Relaxed structures: MgInAlO4

In MgInAlO4, one Al atom in 4 (4-fold site) was replaced by Si or Cd. All runs used one cell of 28 atoms, in which the atoms and the lattice relaxed.

MgInAlO4 (Cm), relaxed in r2SCAN:
{"group": "Cm", "cell": {"a": 10.298, "b": 6.071, "c": 5.998, "beta": 124.59}, "sites": [["Al", "2a", 0.0036, 0, 0.5177], ["Al", "2a", 0.1267, 0.5, 0.3865], ["In", "4b", 0.2497, 0.2479, 0.9996], ["Mg", "2a", 0.0016, 0, 0.9978], ["Mg", "2a", 0.3746, 0, 0.6158], ["O", "2a", 0.2266, 0, 0.725], ["O", "2a", 0.2374, 0, 0.2273], ["O", "2a", 0.2544, 0.5, 0.7514], ["O", "2a", 0.2634, 0.5, 0.2756], ["O", "4b", 0.0066, 0.2432, 0.2687], ["O", "4b", 0.4995, 0.2772, 0.7331]]}

MgInAlO4 (Cm), relaxed in PBEsol:
{"group": "Cm", "cell": {"a": 10.316, "b": 6.075, "c": 6.005, "beta": 124.56}, "sites": [["Al", "2a", 0.0038, 0, 0.5167], ["Al", "2a", 0.1261, 0.5, 0.3863], ["In", "4b", 0.2494, 0.2478, 0.9995], ["Mg", "2a", 0.0013, 0, 0.9972], ["Mg", "2a", 0.3754, 0, 0.6163], ["O", "2a", 0.2272, 0, 0.725], ["O", "2a", 0.2371, 0, 0.2274], ["O", "2a", 0.2548, 0.5, 0.7519], ["O", "2a", 0.2633, 0.5, 0.276], ["O", "4b", 0.0065, 0.2421, 0.2691], ["O", "4b", 0.4996, 0.2772, 0.7329]]}

Si substituting for Al (4-fold site) in MgInAlO4 (Cm), 1 in 4, spin-polarized, relaxed in r2SCAN:
28
Lattice="5.1943 -3.0588 -0.1561 5.1943 3.0588 -0.1561 3.1727 0 9.8805" pbc="T T T"
Mg 3.431 0 0.497
O 7.197 0 0.862
O 4.374 -1.654 1.016
O 4.374 1.654 1.016
O 1.671 0 1.345
Al 8.826 0 1.674
In 6.036 -1.478 2.368
In 6.036 1.478 2.368
O 9.946 0 3.132
O 4.764 0 3.835
O 7.579 -1.715 3.899
O 7.579 1.715 3.899
Si 3.239 0 4.46
Mg 6.665 0 4.884
Mg 10.104 0 5.206
O 8.331 0 6.031
O 5.746 -1.369 6.169
O 3.384 0 6.186
O 5.746 1.369 6.169
In 7.565 -1.508 7.259
Al 5.06 0 7.257
In 7.565 1.508 7.259
O 9.43 -1.594 8.391
O 6.549 0 8.403
O 11.972 0 8.356
O 9.43 1.594 8.391
Al 10.245 0 8.896
Mg 3.406 0 9.826

Si substituting for Al (4-fold site) in MgInAlO4 (Cm), 1 in 4, spin-polarized, relaxed in PBEsol:
28
Lattice="5.205 -3.0642 -0.1271 5.205 3.0642 -0.1271 3.2339 0 9.8645" pbc="T T T"
Mg 3.429 0 0.529
O 7.176 0 0.927
O 4.352 -1.663 1.069
O 4.352 1.663 1.069
O 1.652 0 1.328
Al 8.813 0 1.792
In 6.046 -1.493 2.387
In 6.046 1.493 2.387
O 10.004 0 3.212
O 4.848 0 3.818
O 7.664 -1.705 3.875
O 7.664 1.705 3.875
Si 3.299 0 4.429
Mg 6.742 0 4.888
Mg 10.184 0 5.262
O 8.396 0 6.048
O 5.81 -1.37 6.169
O 3.437 0 6.163
O 5.81 1.37 6.169
In 7.624 -1.51 7.273
Al 5.113 0 7.265
In 7.624 1.51 7.273
O 9.488 -1.601 8.413
O 6.606 0 8.416
O 12.037 0 8.401
O 9.488 1.601 8.413
Al 10.299 0 8.928
Mg 3.422 0 9.823

Cd substituting for Al (4-fold site) in MgInAlO4 (Cm), 1 in 4, spin-polarized, relaxed in r2SCAN:
28
Lattice="5.2667 -3.1015 -0.0137 5.2667 3.1015 -0.0137 3.4848 0 9.8695" pbc="T T T"
Mg 10.533 0 -0.018
Mg 3.482 0 0.646
O 7.137 0 1.15
O 1.627 0 1.224
O 4.317 -1.734 1.286
O 4.317 1.734 1.286
In 6.125 -1.552 2.393
Al 8.792 0 2.383
In 6.125 1.552 2.393
O 7.904 -1.278 3.511
O 10.371 0 3.536
O 7.904 1.278 3.511
O 5.47 0 3.631
Cd 3.463 0 4.322
Mg 7.029 0 4.926
Mg 10.492 0 5.565
O 6.091 -1.378 6.247
O 8.637 0 6.162
O 6.091 1.378 6.247
O 3.683 0 6.516
Al 5.339 0 7.345
In 7.888 -1.521 7.443
In 7.888 1.521 7.443
O 6.811 0 8.524
O 9.716 -1.55 8.658
O 12.281 0 8.658
O 9.716 1.55 8.658
Al 10.552 0 9.198

Cd substituting for Al (4-fold site) in MgInAlO4 (Cm), 1 in 4, spin-polarized, relaxed in PBEsol:
28
Lattice="5.2798 -3.0973 -0.0083 5.2798 3.0973 -0.0083 3.5037 0 9.8798" pbc="T T T"
Mg 10.556 0 -0.005
Mg 3.494 0 0.663
O 1.628 0 1.221
O 7.154 0 1.153
O 4.329 -1.731 1.29
O 4.329 1.731 1.29
In 6.138 -1.55 2.404
Al 8.818 0 2.391
In 6.138 1.55 2.404
O 7.925 -1.278 3.524
O 7.925 1.278 3.524
O 10.397 0 3.553
O 5.48 0 3.653
Cd 3.47 0 4.314
Mg 7.045 0 4.944
Mg 10.527 0 5.581
O 8.666 0 6.172
O 6.113 -1.377 6.264
O 6.113 1.377 6.264
O 3.7 0 6.507
In 7.915 -1.519 7.45
Al 5.354 0 7.378
In 7.915 1.519 7.45
O 6.848 0 8.547
O 9.759 -1.563 8.66
O 12.327 0 8.677
O 9.759 1.563 8.66
Al 10.589 0 9.206
